Relaxed structures: KNa2ScBr6

One point defect at a time was put into KNa2ScBr6: Na vacancy (site 2 of 2); Br vacancy (next to 1 Sc). The perfect cell has 40 atoms. Its lattice was held, and the atoms relaxed.

KNa2ScBr6 (R3), relaxed in r2SCAN:
{"group": "R3", "cell": {"a": 7.381, "c": 20.156}, "sites": [["Br", "9b", 0.0094, 0.3074, 0.5562], ["Br", "9b", 0.0313, 0.7323, 0.4018], ["K", "3a", 0, 0, 0.9981], ["Na", "3a", 0, 0, 0.2916], ["Na", "3a", 0, 0, 0.8061], ["Sc", "3a", 0, 0, 0.4836]]}

KNa2ScBr6 (R3), relaxed in PBEsol:
{"group": "R3", "cell": {"a": 7.362, "c": 19.912}, "sites": [["Br", "9b", 0.013, 0.3069, 0.5567], ["Br", "9b", 0.0315, 0.7345, 0.4014], ["K", "3a", 0, 0, 0.9998], ["Na", "3a", 0, 0, 0.29], ["Na", "3a", 0, 0, 0.8057], ["Sc", "3a", 0, 0, 0.4837]]}

A neutral Na vacancy (site 2 of 2) in KNa2ScBr6 (R3), 40-atom cell, spin-polarized, relaxed in r2SCAN:
{"group": "R3", "cell": {"a": 14.761, "c": 20.156}, "sites": [["Br", "9b", 0.0025, 0.3444, 0.4477], ["Br", "9b", 0.0078, 0.8522, 0.4356], ["Br", "9b", 0.0091, 0.6434, 0.6006], ["Br", "9b", 0.0148, 0.2009, 0.9345], ["Br", "9b", 0.0242, 0.8342, 0.7798], ["Br", "9b", 0.0276, 0.1528, 0.5888], ["Br", "9b", 0.1737, 0.4837, 0.9338], ["Br", "9b", 0.1759, 0.686, 0.7794], ["K", "3a", 0, 0, 0.0019], ["K", "9b", 0.1753, 0.3561, 0.3361], ["Na", "3a", 0, 0, 0.199], ["Na", "9b", 0.0012, 0.5008, 0.7093], ["Na", "9b", 0.1631, 0.8201, 0.5251], ["Sc", "3a", 0, 0, 0.5079], ["Sc", "9b", 0.1651, 0.3366, 0.8519]]}

A neutral Na vacancy (site 2 of 2) in KNa2ScBr6 (R3), 40-atom cell, spin-polarized, relaxed in PBEsol:
{"group": "R3", "cell": {"a": 14.723, "c": 19.912}, "sites": [["Br", "9b", 0.0032, 0.3458, 0.4484], ["Br", "9b", 0.0079, 0.6425, 0.6013], ["Br", "9b", 0.0115, 0.8563, 0.4326], ["Br", "9b", 0.017, 0.2013, 0.9352], ["Br", "9b", 0.0255, 0.8319, 0.7784], ["Br", "9b", 0.0356, 0.154, 0.5883], ["Br", "9b", 0.1728, 0.4821, 0.9354], ["Br", "9b", 0.1756, 0.1555, 0.114], ["K", "3a", 0, 0, 0.0022], ["K", "9b", 0.1756, 0.3614, 0.3328], ["Na", "3a", 0, 0, 0.2019], ["Na", "9b", 0.0014, 0.5017, 0.7116], ["Na", "9b", 0.1648, 0.8182, 0.525], ["Sc", "3a", 0, 0, 0.5064], ["Sc", "9b", 0.1656, 0.3368, 0.8524]]}

A neutral Br vacancy (next to 1 Sc) in KNa2ScBr6 (R3), 40-atom cell, spin-polarized, relaxed in r2SCAN:
39
Lattice="7.3805 4.2612 -6.7188 7.3805 -4.2612 6.7188 0 -8.5223 -6.7188" pbc="T T T"
Br 6.089 -1.943 -8.995
Br 5.866 -6.337 -8.871
Br 10.19 -4.488 -8.91
Na 7.519 -4.185 -7.834
K 7.562 -8.268 -6.684
K 10.825 -2.179 -6.579
K 3.959 -2.385 -6.511
Br 7.853 -2.008 -5.65
Br 8.766 -5.564 -5.504
Br 4.721 -8.78 -5.356
Br 12.645 -4.459 -5.438
Br 9.051 1.97 -5.373
Br 11.868 -8.701 -5.343
Br 1.052 -6.188 -5.322
Br 4.851 0.454 -5.307
Br 5.312 -4.699 -4.609
Na 3.408 -6.633 -3.982
Na 11.027 -6.348 -3.9
Sc 7.62 -3.81 -3.782
Na 7.337 0.218 -3.841
Br 6.03 -10.816 -2.293
Br 13.594 -2.322 -2.336
Br 9.949 0.143 -2.321
Br 9.94 -8.617 -2.198
Br 2.173 -4.418 -2.215
Br 2.494 0.225 -2.213
Br 9.568 -4.406 -2.096
Br 6.481 -2.063 -2.107
Na 3.774 -2.119 -0.901
Na 11.001 -2.176 -0.789
Na 7.455 -8.803 -0.738
K 14.652 -0.175 -0.132
Br 4.971 -3.922 1.245
Br 8.33 -6.738 1.283
Br 8.899 -2.271 1.406
Na 7.437 -4.366 2.707
Sc 7.328 -8.568 3.004
Sc 3.803 -2.211 2.956
Sc 10.999 -2.089 3.044

A neutral Br vacancy (next to 1 Sc) in KNa2ScBr6 (R3), 40-atom cell, spin-polarized, relaxed in PBEsol:
39
Lattice="7.3617 4.2503 -6.6374 7.3617 -4.2503 6.6374 0 -8.5006 -6.6374" pbc="T T T"
Br 5.989 -1.877 -8.854
Br 10.265 -4.521 -8.774
Br 5.845 -6.316 -8.739
Na 7.547 -4.124 -7.96
K 7.6 -8.182 -6.571
K 10.727 -2.175 -6.427
K 4.033 -2.463 -6.299
Br 7.716 -1.994 -5.6
Br 8.706 -5.421 -5.47
Br 12.606 -4.437 -5.402
Br 4.754 -8.784 -5.324
Br 11.843 -8.681 -5.275
Br 9.07 1.992 -5.332
Br 0.954 -6.238 -5.218
Br 4.816 0.459 -5.242
Br 5.3 -4.713 -4.24
Na 3.356 -6.693 -3.979
Na 10.962 -6.324 -3.871
Na 7.324 0.283 -3.813
Sc 7.602 -3.742 -3.708
Br 13.531 -2.301 -2.36
Br 6.049 -10.836 -2.304
Br 9.946 0.149 -2.33
Br 2.089 -4.465 -2.164
Br 2.484 0.237 -2.183
Br 9.963 -8.589 -2.128
Br 9.494 -4.407 -2.056
Br 6.556 -1.984 -2.05
Na 3.785 -2.121 -0.945
Na 7.444 -8.813 -0.756
Na 10.962 -2.173 -0.785
K 14.596 -0.217 -0.163
Br 4.967 -3.916 1.168
Br 8.351 -6.793 1.266
Br 8.882 -2.222 1.398
Na 7.447 -4.379 2.609
Sc 3.841 -2.226 2.889
Sc 7.273 -8.555 2.968
Sc 10.971 -2.074 3.022
